Monoclinic Pd2AsPCl2 from first principles

This crystal was derived from PdPCl (P21/c; itself made from PdSe2 by substitution) by replacing 50% of the P by As in an ordered pattern.

The geometry is from PBEsol (VASP, 450 eV cutoff) under symmetry constraints. Values from the machine-learned potential PET-OMat-S follow a separate relaxation.

Computing times, on virtual CPUs of a shared server
Method | k-points | One run
PBEsol (VASP) | 5×5×5 | 2 min on 2 CPUs
r2SCAN (VASP) | 5×5×5 | 3 min on 6 CPUs
PET-OMat-S | n/a | under 1 s on 1 CPU
One run is the wall time to compute the 12-atom cell from scratch, at fixed geometry with those k-points, plus any analysis of its bands, orbitals and charges, which differs between methods.

The density of states is a broadened average over interpolated bands, and can be 20% or more from the value at the Fermi level itself. The formation energy's elemental references include orthorhombic P.

Property | Method and value
Formation energy (eV/atom) | PBEsol gives −0.304, PET-OMat-S gives −0.323
Volume per atom (Å³) | PBEsol gives 17.67, PET-OMat-S gives 18.65
Bulk modulus (GPa) | PET-OMat-S gives 78
Density of states within 0.4 eV of E_F (states/eV per atom) | PBEsol gives 0.40

It has no band gap in PBEsol.

At 0 K, PET-OMat-S finds no imaginary vibration at the zone centre.

The crystal is monoclinic (P21). Its primitive cell in POSCAR format:
Pd2AsPCl2
1.0
0 -0.0973 5.9309
6.0441 0 0
0 5.9177 -0.0827
As P Cl Pd
2 2 4 4
Direct
0.1186 0.1152 0.6096
0.8814 0.6152 0.8904
0.1133 0.3848 0.1122
0.8867 0.8848 0.3878
0.3535 0.8614 0.1537
0.6465 0.3614 0.3463
0.3497 0.6373 0.6538
0.6503 0.1373 0.8462
0.9989 0.5069 0.4883
0.487 0.4944 0.0037
0.513 0.9944 0.4963
0.0011 0.0069 0.0117